Relaxed structures: YPaO4

Films of YPaO4 with (110) faces were cut to different thicknesses. Each has the bulk's composition, and bare surfaces. The in-plane lattice was held at the bulk's, and all atoms relaxed.

The (110) surface of YPaO4 (I41/amd), 3.8 Å film, relaxed in r2SCAN:
12
Lattice="6.565 0.0017 0 -2.1786 6.193 0 0 0 14.9592" pbc="T T F"
O 5.407 0.692 6.487
O -1.02 5.503 6.487
O 3.315 2.161 6.555
O 1.071 4.034 6.555
Pa 3.282 0.001 6.809
Y -1.089 3.096 6.823
Y 2.193 3.097 8.136
Pa 0 0 8.151
O 0.033 2.16 8.404
O 4.354 4.035 8.404
O 2.124 0.691 8.472
O 2.262 5.504 8.472

The (110) surface of YPaO4 (I41/amd), 3.8 Å film, relaxed in PBEsol:
12
Lattice="6.5236 0 0 -2.1664 6.1533 0 0 0 14.9592" pbc="T T F"
O 5.374 0.69 6.495
O -1.017 5.464 6.495
O 3.295 2.152 6.55
O 1.062 4.001 6.55
Pa 3.262 0 6.803
Y -1.083 3.077 6.832
Y 2.179 3.077 8.127
Pa 0 0 8.156
O 0.033 2.152 8.409
O 4.324 4.001 8.409
O 2.112 0.69 8.464
O 2.245 5.464 8.464

The (110) surface of YPaO4 (I41/amd), 5.7 Å film, relaxed in r2SCAN:
18
Lattice="6.565 0.0017 0 -2.1786 6.193 0 0 0 16.8442" pbc="T T F"
O 3.27 2.089 6.454
O 1.116 4.105 6.454
O 5.41 0.694 6.621
Y -1.089 3.096 6.638
O -1.023 5.5 6.621
Pa 3.282 0.001 6.661
O 0.005 2.335 8.341
O 4.381 3.86 8.341
Pa 0 0 8.422
Y 2.193 3.097 8.422
O 2.201 0.78 8.503
O 2.186 5.414 8.503
Y 3.282 0.001 10.206
O 5.528 0.861 10.223
Pa -1.089 3.096 10.183
O -1.142 5.333 10.223
O 3.502 2.416 10.39
O 0.885 3.779 10.39

The (110) surface of YPaO4 (I41/amd), 5.7 Å film, relaxed in PBEsol:
18
Lattice="6.5236 0 0 -2.1664 6.1533 0 0 0 16.8442" pbc="T T F"
O 3.255 2.089 6.475
O 1.102 4.065 6.475
O 5.377 0.689 6.624
O -1.02 5.465 6.624
Pa 3.262 0 6.67
Y -1.083 3.077 6.654
O 0.001 2.315 8.35
O 4.356 3.839 8.35
Pa 0 0 8.422
Y 2.179 3.077 8.422
O 2.183 0.77 8.494
O 2.174 5.383 8.494
Y 3.262 0 10.19
O 5.493 0.852 10.22
Pa -1.083 3.077 10.174
O -1.136 5.301 10.22
O 3.468 2.389 10.369
O 0.889 3.764 10.369

The (110) surface of YPaO4 (I41/amd), 7.5 Å film, relaxed in r2SCAN:
24
Lattice="6.565 0.0017 0 -2.1786 6.193 0 0 0 18.7291" pbc="T T F"
O 3.298 2.122 6.489
O 1.088 4.072 6.489
O 5.428 0.711 6.561
O -1.042 5.484 6.561
Pa 3.282 0.001 6.703
Y -1.089 3.096 6.709
Pa 0 0 8.311
Y 2.193 3.097 8.266
O 2.156 0.726 8.449
O -0.019 2.286 8.416
O 4.406 3.909 8.416
O 2.23 5.469 8.449
O 5.495 0.812 10.313
O 3.319 2.372 10.281
O 1.067 3.823 10.281
O -1.108 5.382 10.313
Pa -1.089 3.096 10.418
Y 3.282 0.001 10.463
Y 0 0 12.021
Pa 2.193 3.097 12.026
O 2.178 0.976 12.24
O 0.047 2.387 12.168
O 4.339 3.807 12.168
O 2.209 5.219 12.24

The (110) surface of YPaO4 (I41/amd), 7.5 Å film, relaxed in PBEsol:
24
Lattice="6.5236 0 0 -2.1664 6.1533 0 0 0 18.7291" pbc="T T F"
O 3.28 2.118 6.505
O 1.077 4.035 6.505
O 5.394 0.706 6.579
O -1.037 5.447 6.579
Pa 3.262 0 6.718
Y -1.083 3.077 6.729
Pa 0 0 8.324
Y 2.179 3.077 8.268
O -0.019 2.275 8.43
O 4.376 3.878 8.43
O 2.145 0.726 8.452
O 2.213 5.428 8.452
O 5.459 0.801 10.3
O 3.296 2.351 10.277
O 1.061 3.802 10.277
O -1.102 5.352 10.3
Pa -1.083 3.077 10.406
Y 3.262 0 10.461
Y 0 0 12
Pa 2.179 3.077 12.011
O 2.16 0.959 12.224
O 0.046 2.371 12.15
O 4.311 3.783 12.15
O 2.197 5.195 12.224
